Relaxed structures: SnGe3Si2N8

One point defect at a time was put into SnGe3Si2N8: Si vacancy (4-fold site); Sn-on-Si antisite (4-fold site); Ge vacancy. The perfect cell has 28 atoms. Its lattice was held, and the atoms relaxed.

A neutral Sn-on-Si antisite (4-fold site) in SnGe3Si2N8 (R3m), 28-atom cell, relaxed in PBEsol:
28
Lattice="-2.912 5.0437 0 2.912 5.0437 0 -2.912 1.6812 -9.4781" pbc="T T T"
Ge -4.381 7.558 -8.852
Ge -1.443 7.558 -8.852
Ge -2.912 10.102 -8.852
N 0 6.725 -7.904
N -1.399 4.17 -7.649
N -2.912 6.791 -7.649
N -1.513 9.214 -7.649
Si -2.912 5.044 -7.079
Si -2.912 8.406 -6.497
Sn 0 6.725 -5.928
N -1.267 2.631 -5.321
N 0 4.826 -5.321
N -2.912 5.044 -5.314
N -1.645 7.675 -5.321
Ge -1.459 4.205 -4.184
Ge -2.912 6.721 -4.184
Ge -1.453 9.248 -4.184
N 0 3.362 -3.181
N -1.65 5.773 -3.006
N 1.65 5.773 -3.006
N 0 8.63 -3.006
Sn 0 6.725 -2.347
Si -2.912 5.044 -1.783
Sn 0 3.362 -1.186
N 0 1.455 -0.585
N -1.652 4.316 -0.585
N 1.652 4.316 -0.585
N 0 6.725 -0.316

A neutral Ge vacancy in SnGe3Si2N8 (R3m), 28-atom cell, spin-polarized, relaxed in PBEsol:
27
Lattice="-2.912 5.0437 0 2.912 5.0437 0 -2.912 1.6812 -9.4781" pbc="T T T"
Ge -4.37 7.605 -8.891
Ge -1.454 7.605 -8.891
N 0 6.896 -7.89
N -2.912 6.796 -7.669
N -1.466 4.072 -7.568
N -1.446 9.116 -7.568
Si -2.912 5.032 -7.059
Si -2.912 8.426 -6.522
Sn 0 6.721 -5.923
N -1.26 2.629 -5.307
N 0 4.817 -5.325
N -1.652 7.673 -5.307
N -2.912 5.054 -5.247
Ge -1.452 4.192 -4.153
Ge -2.912 6.732 -4.152
Ge -1.46 9.236 -4.153
N 0 3.369 -3.156
N -1.535 5.843 -2.973
N 1.535 5.843 -2.973
N 0 8.467 -2.925
Si 0 6.683 -2.387
Si -2.912 5.054 -1.766
Sn 0 3.398 -1.152
N 0 1.493 -0.602
N -1.667 4.404 -0.623
N 1.667 4.404 -0.623
N 0 6.464 -0.628
